Relaxed structures: GeSiO4

In GeSiO4, every Ge atom was replaced by Ti, Zr or Sn. Each began in the structure of GeSiO4, and the atoms and the lattice relaxed within its symmetry.

ZrSiO4 (I41md), unstable to distortion according to a learned potential, relaxed in PBEsol (VASP):
{"group": "I4_1md", "cell": {"a": 6.396, "c": 6.04}, "sites": [["O", "8b", 0, 0.3095, 0.783], ["O", "8b", 0, 0.3124, 0.2127], ["Si", "4a", 0, 0, 0.7564], ["Zr", "4a", 0, 0, 0.2521]]}

ZrSiO4 (I41md), held on the lattice of GeSiO4, relaxed in PBEsol (VASP):
{"group": "I4_1md", "cell": {"a": 6.096, "c": 5.576}, "sites": [["O", "8b", 0, 0.2975, 0.7828], ["O", "8b", 0, 0.3097, 0.2132], ["Si", "4a", 0, 0, 0.7526], ["Zr", "4a", 0, 0, 0.2555]]}
